Relaxed structures: Ta2Pd4Au3

In Ta2Pd4Au3, every Au atom was replaced by Cu, Ag or Hg. Each began in the structure of Ta2Pd4Au3, and the atoms and the lattice relaxed within its symmetry.

Ta2Pd4Au3 (C2/m), relaxed in MS-B86bl (VASP):
{"group": "C2/m", "cell": {"a": 8.867, "b": 3.921, "c": 8.57, "beta": 107.74}, "sites": [["Au", "2a", 0, 0, 0], ["Au", "4i", 0.1691, 0.5, 0.5592], ["Pd", "4i", 0.0008, 0, 0.6775], ["Pd", "4i", 0.1682, 0.5, 0.892], ["Ta", "4i", 0.169, 0.5, 0.2232]]}

Ta2Pd4Hg3 (C2/m), relaxed in MS-B86bl (VASP):
{"group": "C2/m", "cell": {"a": 8.927, "b": 3.988, "c": 8.941, "beta": 106.95}, "sites": [["Hg", "2a", 0, 0, 0], ["Hg", "4i", 0.164, 0.5, 0.5613], ["Pd", "4i", 0.0019, 0, 0.3155], ["Pd", "4i", 0.1638, 0.5, 0.8886], ["Ta", "4i", 0.1735, 0.5, 0.2115]]}

Ta2Pd4Hg3 (C2/m), held on the lattice of Ta2Pd4Au3, relaxed in PBEsol (VASP):
{"group": "C2/m", "cell": {"a": 8.844, "b": 3.916, "c": 8.544, "beta": 107.72}, "sites": [["Hg", "2a", 0, 0, 0], ["Hg", "4i", 0.1636, 0.5, 0.5585], ["Pd", "4i", 0.001, 0, 0.3217], ["Pd", "4i", 0.1647, 0.5, 0.8887], ["Ta", "4i", 0.172, 0.5, 0.2144]]}
